Relaxed structures: Mo2Pd3Au3

In Mo2Pd3Au3, every Pd atom was replaced by Ni or Ir. Each began in the structure of Mo2Pd3Au3, and the atoms and the lattice relaxed within its symmetry.

Mo2Pd3Au3 (Pmmn), spin-polarized, relaxed in r2SCAN (VASP) (doubtful):
{"group": "Pmmn", "origin": 2, "cell": {"a": 3.984, "b": 8.109, "c": 7.975}, "sites": [["Au", "2b", 0.25, 0.75, 0.6272], ["Au", "4e", 0.25, 0.0002, 0.367], ["Mo", "2a", 0.25, 0.25, 0.1095], ["Mo", "2a", 0.25, 0.25, 0.6391], ["Pd", "2b", 0.25, 0.75, 0.1217], ["Pd", "4e", 0.25, 0.5003, 0.8808]]}

Mo2Ni3Au3 (Pmmn), unstable to distortion according to a learned potential, relaxed in PBEsol (VASP):
{"group": "Pmmn", "origin": 2, "cell": {"a": 3.902, "b": 7.748, "c": 7.413}, "sites": [["Au", "2b", 0.25, 0.75, 0.6314], ["Au", "4e", 0.25, 0.5009, 0.3545], ["Mo", "2a", 0.25, 0.25, 0.0882], ["Mo", "2a", 0.25, 0.25, 0.6645], ["Ni", "2b", 0.25, 0.75, 0.1154], ["Ni", "4e", 0.25, 0.5069, 0.8916]]}

Mo2Ir3Au3 (Pmmn), relaxed in PBEsol (VASP):
{"group": "Pmmn", "origin": 2, "cell": {"a": 3.921, "b": 7.922, "c": 7.931}, "sites": [["Au", "2b", 0.25, 0.75, 0.6251], ["Au", "4e", 0.25, 0.5002, 0.3697], ["Ir", "2b", 0.25, 0.75, 0.1174], ["Ir", "4e", 0.25, 0.0092, 0.8872], ["Mo", "2a", 0.25, 0.25, 0.1099], ["Mo", "2a", 0.25, 0.25, 0.6542]]}

Mo2Ni3Au3 (Pmmn), held on the lattice of Mo2Pd3Au3, spin-polarized, relaxed in r2SCAN (VASP):
{"group": "Pmmn", "origin": 2, "cell": {"a": 3.984, "b": 8.109, "c": 7.976}, "sites": [["Au", "2b", 0.25, 0.75, 0.6381], ["Au", "4e", 0.25, 0.503, 0.3465], ["Mo", "2a", 0.25, 0.25, 0.0822], ["Mo", "2a", 0.25, 0.25, 0.6777], ["Ni", "2b", 0.25, 0.75, 0.102], ["Ni", "4e", 0.25, 0.5051, 0.8982]]}

Mo2Ni3Au3 (Pmmn), held on the lattice of Mo2Pd3Au3, spin-polarized, relaxed in PBEsol (VASP):
{"group": "Pmmn", "origin": 2, "cell": {"a": 3.937, "b": 7.961, "c": 7.892}, "sites": [["Au", "2b", 0.25, 0.75, 0.6288], ["Au", "4e", 0.25, 0.5032, 0.3494], ["Mo", "2a", 0.25, 0.25, 0.0889], ["Mo", "2a", 0.25, 0.25, 0.676], ["Ni", "2b", 0.25, 0.75, 0.1078], ["Ni", "4e", 0.25, 0.5018, 0.893]]}
